Relaxed structures: PdSb

Films of PdSb were cut with (10-10) or (11-20) faces. Each has the bulk's composition, and bare surfaces. The in-plane lattice was held at the bulk's, and all atoms relaxed.

The (10-10) surface of PdSb (P63/mmc), 10.5 Å film, relaxed in LDA (VASP):
12
Lattice="4.0634 0 0 0 5.5313 0 0 0 22.3759" pbc="T T F"
Sb 0 1.383 6.689
Pd 2.032 0.02 7.804
Pd 2.032 2.745 7.804
Sb 0 4.149 8.762
Sb 2.032 1.383 10.097
Pd 0 0 11.188
Pd 0 2.766 11.188
Sb 2.032 4.149 12.279
Sb 0 1.383 13.613
Pd 2.032 2.786 14.572
Pd 2.032 5.511 14.572
Sb 0 4.149 15.687
